Relaxed structures: Ge3Si3N8

In Ge3Si3N8, one Ge atom in 6 (4-fold site) was replaced by Al or Bi. All runs used one cell of 28 atoms, in which the atoms and the lattice relaxed.

Al substituting for Ge (4-fold site) in Ge3Si3N8 (Imm2), 1 in 6, relaxed in PBEsol (VASP):
28
Lattice="0 -5.6512 0 5.6446 0 0 0 0 8.0106" pbc="T T T"
Si 0 -4.266 0.992
N 1.316 -2.826 1.003
N 4.328 -2.826 1.003
Si 0 -1.386 0.992
N 1.264 0 0.956
N 4.381 0 0.956
Al 2.822 0 2.01
N 0 -4.209 2.914
N 0 -1.442 2.914
Ge 1.431 -2.826 3.002
Ge 4.214 -2.826 3.002
N 2.822 -4.168 3.148
N 2.822 -1.483 3.148
Si 0 0 3.988
Si 2.822 -4.231 4.997
N 1.545 -2.826 4.979
N 4.1 -2.826 4.979
Si 2.822 -1.42 4.997
N 1.501 0 5.015
N 4.144 0 5.015
Ge 0 -2.826 6.022
N 2.822 -4.264 6.911
N 2.822 -1.388 6.911
Ge 1.411 0 7.028
Ge 4.233 0 7.028
N 0 -4.306 7.123
N 0 -1.345 7.123
Si 2.822 -2.826 7.996

Bi substituting for Ge (4-fold site) in Ge3Si3N8 (Imm2), 1 in 6, spin-polarized, relaxed in r2SCAN (VASP):
28
Lattice="0 -5.7062 0 5.7766 0 0 0 0 8.1498" pbc="T T T"
N 1.133 0 0.833
N 4.644 0 0.833
Si 0 -4.264 0.938
Si 0 -1.442 0.938
N 1.358 -2.853 1.028
N 4.419 -2.853 1.028
Bi 2.888 0 2.02
N 0 -4.256 2.966
N 0 -1.45 2.966
Ge 1.421 -2.853 3.128
Ge 4.356 -2.853 3.128
N 2.888 -4.078 3.339
N 2.888 -1.628 3.339
Si 0 0 4.065
Si 2.888 -4.243 5.149
N 1.571 -2.853 5.11
N 4.206 -2.853 5.11
Si 2.888 -1.464 5.149
N 1.543 0 5.102
N 4.234 0 5.102
Ge 0 -2.853 6.123
N 2.888 -4.322 7.05
N 2.888 -1.384 7.05
Ge 1.411 0 7.077
Ge 4.365 0 7.077
N 0 -4.334 7.205
N 0 -1.372 7.205
Si 2.888 -2.853 8.113

Bi substituting for Ge (4-fold site) in Ge3Si3N8 (Imm2), 1 in 6, spin-polarized, relaxed in PBEsol (VASP):
28
Lattice="0 -5.7111 0 5.7806 0 0 0 0 8.1548" pbc="T T T"
N 1.134 0 0.837
N 4.646 0 0.837
Si 0 -4.264 0.945
Si 0 -1.447 0.945
N 1.358 -2.856 1.029
N 4.422 -2.856 1.029
Bi 2.89 0 2.02
N 0 -4.26 2.961
N 0 -1.451 2.961
Ge 1.421 -2.856 3.128
Ge 4.359 -2.856 3.128
N 2.89 -4.08 3.339
N 2.89 -1.631 3.339
Si 0 0 4.066
N 1.571 -2.856 5.113
N 4.209 -2.856 5.113
N 1.546 0 5.101
N 4.235 0 5.101
Si 2.89 -4.248 5.153
Si 2.89 -1.463 5.153
Ge 0 -2.856 6.128
N 2.89 -4.327 7.054
N 2.89 -1.384 7.054
Ge 1.412 0 7.083
Ge 4.369 0 7.083
N 0 -4.337 7.212
N 0 -1.374 7.212
Si 2.89 -2.856 8.121
